Fe2OS (P3m1)

This crystal was built from Co2OS (P3m1; itself made from ZnO by substitution) by replacing Co by Fe.

PBEsol: plane-wave DFT (VASP), gave the structure

Computing times, on virtual CPUs of a shared server
Method | k-points | One run
PBEsol (VASP) | 14×14×7 | 5.7 min on 1 CPU
One run is the wall time to compute the 4-atom cell from scratch, at fixed geometry with those k-points, plus any analysis of its bands, orbitals and charges, which differs between methods.

Bulk Fe2OS was computed with parallel spins. At its relaxed geometry under PBEsol, one antiparallel start ends about 40 meV per magnetic atom lower, so the moment, gap and stability given are not the ground state's.

Property | PBEsol

The machine-learned potential MACE-MPA-0 has no result, as it relaxes the crystal to another structure.

data_Fe2OS
_symmetry_space_group_name_H-M 'P3m1'
_symmetry_Int_Tables_number 156
_cell_length_a 3.207
_cell_length_b 3.207
_cell_length_c 5.291
_cell_angle_alpha 90
_cell_angle_beta 90
_cell_angle_gamma 120
loop_
_atom_site_label
_atom_site_fract_x
_atom_site_fract_y
_atom_site_fract_z
O1 0 0 0.4073
S1 0.3333 0.6667 0.8526
Fe1 0.3333 0.6667 0.4436
Fe2 0 0 0.0571